Relaxed structures: C14H14N4O4

Hydrostatic pressure was applied to C14H14N4O4. The atoms and the lattice relaxed at each pressure.

C14H14N4O4 (P-1), relaxed in HSE06+D3(BJ):
{"group": "P-1", "cell": {"a": 4.683, "b": 8.754, "c": 9.005, "alpha": 108.43, "beta": 93.53, "gamma": 99.49}, "sites": [["C", "2i", 0.0437, 0.2464, 0.5307], ["C", "2i", 0.0463, 0.5231, 0.2021], ["C", "2i", 0.0661, 0.0888, 0.0154], ["C", "2i", 0.1623, 0.7871, 0.3744], ["C", "2i", 0.1676, 0.5218, 0.7127], ["C", "2i", 0.2134, 0.403, 0.5763], ["C", "2i", 0.2859, 0.1132, 0.9063], ["H", "2i", 0.0686, 0.1543, 0.422], ["H", "2i", 0.097, 0.4353, 0.097], ["H", "2i", 0.1027, 0.8424, 0.9973], ["H", "2i", 0.1734, 0.1471, 0.1361], ["H", "2i", 0.292, 0.6456, 0.7488], ["H", "2i", 0.2991, 0.9075, 0.4031], ["H", "2i", 0.4494, 0.7156, 0.137], ["N", "2i", 0.2057, 0.6743, 0.2437], ["N", "2i", 0.419, 0.4313, 0.4747], ["O", "2i", 0.3488, 0.0032, 0.8002], ["O", "2i", 0.4034, 0.2692, 0.9392]]}

C14H14N4O4 (P-1), at 2 GPa, relaxed in r2SCAN+D3(BJ):
{"group": "P-1", "cell": {"a": 4.541, "b": 8.252, "c": 8.523, "alpha": 107.91, "beta": 97.73, "gamma": 96.82}, "sites": [["C", "2i", 0.0434, 0.2355, 0.5263], ["C", "2i", 0.0472, 0.5174, 0.197], ["C", "2i", 0.0645, 0.0929, 0.0155], ["C", "2i", 0.166, 0.7972, 0.3789], ["C", "2i", 0.1695, 0.5273, 0.7179], ["C", "2i", 0.2155, 0.3997, 0.5769], ["C", "2i", 0.2913, 0.1143, 0.9075], ["H", "2i", 0.0673, 0.1388, 0.4125], ["H", "2i", 0.1023, 0.4247, 0.0893], ["H", "2i", 0.1146, 0.8363, 0.0089], ["H", "2i", 0.1736, 0.1575, 0.1461], ["H", "2i", 0.2919, 0.6576, 0.7557], ["H", "2i", 0.307, 0.9221, 0.4107], ["H", "2i", 0.4418, 0.7099, 0.1406], ["N", "2i", 0.2082, 0.6761, 0.2428], ["N", "2i", 0.4183, 0.427, 0.4721], ["O", "2i", 0.363, 0.995, 0.8018], ["O", "2i", 0.4042, 0.2778, 0.9386]]}

C14H14N4O4 (P-1), at 2 GPa, relaxed in HSE06+D3(BJ):
{"group": "P-1", "cell": {"a": 4.556, "b": 8.314, "c": 8.616, "alpha": 108.43, "beta": 96.58, "gamma": 97.12}, "sites": [["C", "2i", 0.0443, 0.2367, 0.5252], ["C", "2i", 0.0474, 0.5194, 0.1982], ["C", "2i", 0.0659, 0.0921, 0.0161], ["C", "2i", 0.1644, 0.7963, 0.3799], ["C", "2i", 0.1685, 0.5256, 0.7167], ["C", "2i", 0.215, 0.3997, 0.5758], ["C", "2i", 0.2903, 0.113, 0.9069], ["H", "2i", 0.069, 0.1405, 0.4118], ["H", "2i", 0.1017, 0.4273, 0.09], ["H", "2i", 0.1097, 0.8355, 0.0037], ["H", "2i", 0.1766, 0.1547, 0.1443], ["H", "2i", 0.2916, 0.655, 0.7551], ["H", "2i", 0.304, 0.921, 0.4121], ["H", "2i", 0.4443, 0.7124, 0.1394], ["N", "2i", 0.2072, 0.6769, 0.2441], ["N", "2i", 0.42, 0.4278, 0.4725], ["O", "2i", 0.3588, 0.9947, 0.8002], ["O", "2i", 0.4051, 0.2749, 0.9391]]}

C14H14N4O4 (P-1), at 4 GPa, relaxed in r2SCAN+D3(BJ):
{"group": "P-1", "cell": {"a": 4.475, "b": 8.057, "c": 8.351, "alpha": 107.73, "beta": 99.08, "gamma": 95.81}, "sites": [["C", "2i", 0.0421, 0.2314, 0.5247], ["C", "2i", 0.048, 0.5148, 0.1949], ["C", "2i", 0.0647, 0.0945, 0.0166], ["C", "2i", 0.1695, 0.8006, 0.3804], ["C", "2i", 0.1701, 0.5295, 0.7195], ["C", "2i", 0.2158, 0.3982, 0.577], ["C", "2i", 0.2929, 0.1158, 0.9082], ["H", "2i", 0.0654, 0.1328, 0.4088], ["H", "2i", 0.1046, 0.4203, 0.0862], ["H", "2i", 0.1183, 0.8325, 0.0097], ["H", "2i", 0.1765, 0.1596, 0.1506], ["H", "2i", 0.2921, 0.6624, 0.7573], ["H", "2i", 0.3131, 0.927, 0.413], ["H", "2i", 0.4378, 0.7062, 0.1411], ["N", "2i", 0.2101, 0.6761, 0.2422], ["N", "2i", 0.4182, 0.4254, 0.4711], ["O", "2i", 0.3649, 0.9934, 0.8007], ["O", "2i", 0.4066, 0.2819, 0.9405]]}

C14H14N4O4 (P-1), at 4 GPa, relaxed in rVV10:
{"group": "P-1", "cell": {"a": 4.466, "b": 8.166, "c": 8.277, "alpha": 108.76, "beta": 98.23, "gamma": 94.72}, "sites": [["C", "2i", 0.0492, 0.2311, 0.5209], ["C", "2i", 0.0619, 0.5134, 0.1919], ["C", "2i", 0.0649, 0.0935, 0.0174], ["C", "2i", 0.161, 0.5292, 0.7227], ["C", "2i", 0.1662, 0.8026, 0.3849], ["C", "2i", 0.2156, 0.3979, 0.577], ["C", "2i", 0.2925, 0.1166, 0.904], ["H", "2i", 0.0787, 0.1338, 0.4016], ["H", "2i", 0.1212, 0.8314, 0.0023], ["H", "2i", 0.1379, 0.4202, 0.084], ["H", "2i", 0.1815, 0.1555, 0.1527], ["H", "2i", 0.279, 0.6615, 0.7626], ["H", "2i", 0.3073, 0.9275, 0.4174], ["H", "2i", 0.3964, 0.7041, 0.165], ["N", "2i", 0.2141, 0.6761, 0.2445], ["N", "2i", 0.4203, 0.4254, 0.4693], ["O", "2i", 0.3613, 0.991, 0.7883], ["O", "2i", 0.4053, 0.2788, 0.9377]]}

C14H14N4O4 (P-1), at 4 GPa, relaxed in HSE06+D3(BJ):
{"group": "P-1", "cell": {"a": 4.492, "b": 8.097, "c": 8.392, "alpha": 108.36, "beta": 98.06, "gamma": 95.8}, "sites": [["C", "2i", 0.0443, 0.2321, 0.5218], ["C", "2i", 0.0497, 0.5175, 0.196], ["C", "2i", 0.0654, 0.0937, 0.0167], ["C", "2i", 0.167, 0.8005, 0.3834], ["C", "2i", 0.168, 0.5275, 0.7189], ["C", "2i", 0.2156, 0.3979, 0.5753], ["C", "2i", 0.2924, 0.1133, 0.9073], ["H", "2i", 0.0694, 0.1341, 0.4054], ["H", "2i", 0.1068, 0.4234, 0.0862], ["H", "2i", 0.1142, 0.8318, 0.0068], ["H", "2i", 0.1773, 0.1581, 0.1494], ["H", "2i", 0.2902, 0.6597, 0.7582], ["H", "2i", 0.3087, 0.9268, 0.4179], ["H", "2i", 0.4422, 0.7101, 0.1407], ["N", "2i", 0.2096, 0.6778, 0.2445], ["N", "2i", 0.4202, 0.4263, 0.4708], ["O", "2i", 0.3643, 0.9911, 0.7997], ["O", "2i", 0.4054, 0.2781, 0.9396]]}
